Relaxed structures: CaHgBr2

Films of CaHgBr2 with (11-20) faces were cut to different thicknesses. Each has the bulk's composition, and bare surfaces. Indices refer to the conventional cell of the ordered crystal (R-3m). The in-plane lattice was held at the bulk's, and all atoms relaxed.

CaHgBr2 (R-3m), relaxed in HSE06 (our DFT code):
{"group": "R-3m", "cell": {"a": 4.264, "c": 35.675}, "sites": [["Br", "6c", 0, 0, 0.3769], ["Ca", "3a", 0, 0, 0], ["Hg", "3b", 0, 0, 0.5]]}

CaHgBr2 (R-3m), relaxed in PBEsol (our DFT code):
{"group": "R-3m", "cell": {"a": 4.148, "c": 32.548}, "sites": [["Br", "6c", 0, 0, 0.3818], ["Ca", "3a", 0, 0, 0], ["Hg", "3b", 0, 0, 0.5]]}

CaHgBr2 (R-3m), relaxed in LDA (CP2K) (doubtful: it relaxed to a cell whose proportions differ from the given one's by over 8%):
{"group": "R-3m", "cell": {"a": 4.06, "c": 30.452}, "sites": [["Br", "6c", 0, 0, 0.3856], ["Ca", "3a", 0, 0, 0], ["Hg", "3b", 0, 0, 0.5]]}

The (11-20) surface of CaHgBr2 (R-3m), 4.1 Å film, relaxed in HSE06 (our DFT code):
8
Lattice="12.0317 0.1339 0 -1.5924 7.2142 0 0 0 15.0739" pbc="T T F"
Br 10.225 1.549 6.101
Br 0.214 5.799 6.101
Ca -0.796 3.607 7.435
Hg 5.22 3.674 7.451
Ca 0 0 7.639
Hg 6.016 0.067 7.623
Br 1.011 2.191 8.973
Br 9.429 5.157 8.973

The (11-20) surface of CaHgBr2 (R-3m), 4.1 Å film, relaxed in PBEsol (our DFT code):
8
Lattice="11.1104 0.0001 0 -1.5484 7.0151 0 0 0 15.0739" pbc="T T F"
Br 9.282 1.364 6.122
Br 0.28 5.651 6.122
Ca -0.774 3.508 7.445
Hg 5.555 0 7.465
Ca 0 0 7.629
Hg 4.781 3.508 7.609
Br 1.055 2.143 8.951
Br 8.507 4.872 8.951

The (11-20) surface of CaHgBr2 (R-3m), 4.1 Å film, relaxed in r2SCAN (our DFT code):
8
Lattice="11.2532 -0.0003 0 -1.5686 7.1065 0 0 0 15.0739" pbc="T T F"
Br 9.411 1.367 6.125
Br 0.273 5.739 6.125
Ca -0.784 3.553 7.418
Hg 5.627 0 7.508
Hg 4.842 3.553 7.566
Ca 0 0 7.656
Br 1.058 2.186 8.949
Br 8.627 4.92 8.949

The (11-20) surface of CaHgBr2 (R-3m), 4.1 Å film, relaxed in LDA (CP2K):
8
Lattice="10.4155 -0.1028 0 -1.5165 6.8706 0 0 0 15.0739" pbc="T T F"
Br 8.577 0.903 6.352
Br 0.322 5.864 6.352
Ca -0.758 3.435 6.967
Hg 5.208 -0.051 7.511
Hg 4.449 3.384 7.563
Ca 0 0 8.107
Br 1.08 2.429 8.722
Br 7.819 4.339 8.722

The (11-20) surface of CaHgBr2 (R-3m), 6.2 Å film, relaxed in HSE06 (our DFT code):
12
Lattice="12.0317 0.1339 0 -1.5924 7.2142 0 0 0 17.1477" pbc="T T F"
Br 10.365 1.16 6.394
Br 0.074 6.188 6.394
Ca -0.796 3.607 6.653
Hg 6.016 0.067 6.846
Ca 0 0 8.574
Br 1.118 2.75 8.574
Hg 5.22 3.674 8.574
Br 9.322 4.598 8.574
Hg 6.016 0.067 10.302
Ca -0.796 3.607 10.495
Br 10.365 1.16 10.754
Br 0.074 6.188 10.754

The (11-20) surface of CaHgBr2 (R-3m), 6.2 Å film, relaxed in PBEsol (our DFT code):
12
Lattice="11.1104 0.0001 0 -1.5484 7.0151 0 0 0 17.1477" pbc="T T F"
Br 9.429 0.958 6.433
Br 0.133 6.057 6.433
Ca -0.774 3.508 6.663
Hg 5.555 0 7.023
Ca 0 0 8.574
Br 1.121 2.695 8.574
Hg 4.781 3.508 8.574
Br 8.441 4.321 8.574
Hg 5.555 0 10.125
Ca -0.774 3.508 10.484
Br 9.429 0.958 10.715
Br 0.133 6.057 10.715

The (11-20) surface of CaHgBr2 (R-3m), 6.2 Å film, relaxed in r2SCAN (our DFT code):
12
Lattice="11.2532 -0.0003 0 -1.5686 7.1065 0 0 0 17.1477" pbc="T T F"
Br 9.555 0.981 6.416
Br 0.13 6.126 6.416
Ca -0.784 3.553 6.64
Hg 5.627 0 6.979
Ca 0 0 8.574
Br 1.121 2.721 8.574
Hg 4.842 3.553 8.574
Br 8.563 4.385 8.574
Hg 5.627 0 10.168
Ca -0.784 3.553 10.508
Br 9.555 0.981 10.731
Br 0.13 6.126 10.731

The (11-20) surface of CaHgBr2 (R-3m), 6.2 Å film, relaxed in LDA (CP2K):
12
Lattice="10.4155 -0.1028 0 -1.5165 6.8706 0 0 0 17.1477" pbc="T T F"
Br 8.709 0.799 6.48
Br 0.19 5.968 6.48
Ca -0.758 3.435 6.618
Hg 5.208 -0.051 7.086
Ca 0 0 8.574
Br 1.095 2.652 8.574
Hg 4.449 3.384 8.574
Br 7.804 4.116 8.574
Hg 5.208 -0.051 10.061
Ca -0.758 3.435 10.529
Br 8.709 0.799 10.668
Br 0.19 5.968 10.668

The (11-20) surface of CaHgBr2 (R-3m), 8.3 Å film, relaxed in HSE06 (our DFT code):
16
Lattice="12.0317 0.1339 0 -1.5924 7.2142 0 0 0 19.2216" pbc="T T F"
Br 10.365 1.201 6.244
Br 0.075 6.147 6.244
Ca -0.796 3.607 6.787
Hg 5.22 3.674 7.329
Ca 0 0 8.307
Hg 6.016 0.067 8.312
Br 1.043 2.715 8.712
Br 9.396 4.633 8.712
Br 10.192 1.026 10.509
Br 0.247 6.322 10.509
Ca -0.796 3.607 10.915
Hg 5.22 3.674 10.91
Hg 6.016 0.067 11.893
Ca 0 0 12.435
Br 0.871 2.54 12.977
Br 9.568 4.808 12.977

The (11-20) surface of CaHgBr2 (R-3m), 8.3 Å film, relaxed in PBEsol (our DFT code):
16
Lattice="11.1104 0.0001 0 -1.5484 7.0151 0 0 0 19.2216" pbc="T T F"
Br 9.418 0.993 6.324
Br 0.144 6.022 6.324
Ca -0.774 3.508 6.799
Hg 4.781 3.508 7.873
Hg 5.555 0 8.138
Ca 0 0 8.353
Br 1.062 2.666 8.712
Br 8.5 4.349 8.712
Br 9.274 0.842 10.51
Br 0.288 6.174 10.51
Ca -0.774 3.508 10.868
Hg 4.781 3.508 11.084
Hg 5.555 0 11.348
Ca 0 0 12.422
Br 0.918 2.515 12.898
Br 8.644 4.501 12.898

The (11-20) surface of CaHgBr2 (R-3m), 8.3 Å film, relaxed in r2SCAN (our DFT code):
16
Lattice="11.2532 -0.0003 0 -1.5686 7.1065 0 0 0 19.2216" pbc="T T F"
Br 9.537 1.013 6.305
Br 0.147 6.094 6.305
Ca -0.784 3.553 6.759
Hg 4.842 3.553 7.536
Ca 0 0 8.343
Hg 5.627 0 8.393
Br 1.064 2.696 8.693
Br 8.62 4.41 8.693
Br 9.405 0.857 10.529
Br 0.28 6.249 10.529
Hg 4.842 3.553 10.829
Ca -0.784 3.553 10.879
Hg 5.627 0 11.686
Ca 0 0 12.463
Br 0.932 2.54 12.916
Br 8.753 4.566 12.916

The (11-20) surface of CaHgBr2 (R-3m), 8.3 Å film, relaxed in LDA (CP2K):
16
Lattice="10.4155 -0.1028 0 -1.5165 6.8706 0 0 0 19.2216" pbc="T T F"
Br 8.654 0.823 6.459
Br 0.245 5.944 6.459
Ca -0.758 3.435 6.736
Hg 4.449 3.384 7.987
Hg 5.208 -0.051 8.137
Ca 0 0 8.416
Br 1.061 2.636 8.677
Br 7.838 4.132 8.677
Br 8.596 0.697 10.545
Br 0.303 6.071 10.545
Ca -0.758 3.435 10.805
Hg 4.449 3.384 11.084
Hg 5.208 -0.051 11.235
Ca 0 0 12.486
Br 1.003 2.509 12.762
Br 7.896 4.259 12.762

The (11-20) surface of CaHgBr2 (R-3m), 10.4 Å film, relaxed in HSE06 (our DFT code):
20
Lattice="12.0317 0.1339 0 -1.5924 7.2142 0 0 0 21.2955" pbc="T T F"
Br 10.347 1.171 6.286
Br 0.092 6.177 6.286
Ca -0.796 3.607 6.643
Hg 6.016 0.067 7.192
Ca 0 0 8.388
Br 1.065 2.739 8.569
Br 9.374 4.609 8.569
Hg 5.22 3.674 8.816
Hg 6.016 0.067 10.648
Br 10.312 1.005 10.648
Ca -0.796 3.607 10.648
Br 0.127 6.343 10.648
Hg 5.22 3.674 12.48
Br 1.065 2.739 12.727
Br 9.374 4.609 12.727
Ca 0 0 12.907
Hg 6.016 0.067 14.103
Ca -0.796 3.607 14.652
Br 10.347 1.171 15.009
Br 0.092 6.177 15.009

The (11-20) surface of CaHgBr2 (R-3m), 10.4 Å film, relaxed in PBEsol (our DFT code):
20
Lattice="11.1104 0.0001 0 -1.5484 7.0151 0 0 0 21.2955" pbc="T T F"
Br 9.409 0.97 6.373
Br 0.153 6.046 6.373
Ca -0.774 3.508 6.689
Hg 5.555 0 7.55
Ca 0 0 8.438
Br 1.082 2.684 8.6
Br 8.48 4.331 8.6
Hg 4.781 3.508 9.024
Hg 5.555 0 10.648
Br 9.376 0.822 10.648
Ca -0.774 3.508 10.648
Br 0.186 6.193 10.648
Hg 4.781 3.508 12.271
Br 1.082 2.684 12.695
Br 8.48 4.331 12.695
Ca 0 0 12.857
Hg 5.555 0 13.745
Ca -0.774 3.508 14.606
Br 9.409 0.97 14.922
Br 0.153 6.046 14.922

The (11-20) surface of CaHgBr2 (R-3m), 10.4 Å film, relaxed in r2SCAN (our DFT code):
20
Lattice="11.2532 -0.0003 0 -1.5686 7.1065 0 0 0 21.2955" pbc="T T F"
Br 9.537 0.99 6.329
Br 0.148 6.116 6.329
Ca -0.784 3.553 6.638
Hg 5.627 0 7.448
Ca 0 0 8.411
Br 1.08 2.713 8.574
Br 8.605 4.393 8.574
Hg 4.842 3.553 8.975
Hg 5.627 0 10.648
Br 9.507 0.839 10.648
Ca -0.784 3.553 10.648
Br 0.177 6.267 10.648
Hg 4.842 3.553 12.321
Br 1.08 2.713 12.722
Br 8.605 4.393 12.722
Ca 0 0 12.885
Hg 5.627 0 13.847
Ca -0.784 3.553 14.657
Br 9.537 0.99 14.966
Br 0.148 6.116 14.966

The (11-20) surface of CaHgBr2 (R-3m), 10.4 Å film, relaxed in LDA (CP2K):
20
Lattice="10.4155 -0.1028 0 -1.5165 6.8706 0 0 0 21.2955" pbc="T T F"
Br 8.671 0.811 6.479
Br 0.228 5.957 6.479
Ca -0.758 3.435 6.664
Hg 5.208 -0.051 7.671
Ca 0 0 8.485
Br 1.076 2.645 8.61
Br 7.823 4.123 8.61
Hg 4.449 3.384 9.095
Hg 5.208 -0.051 10.648
Br 8.668 0.684 10.648
Ca -0.758 3.435 10.648
Br 0.231 6.084 10.648
Hg 4.449 3.384 12.2
Br 1.076 2.645 12.686
Br 7.823 4.123 12.686
Ca 0 0 12.811
Hg 5.208 -0.051 13.624
Ca -0.758 3.435 14.631
Br 8.671 0.811 14.816
Br 0.228 5.957 14.816
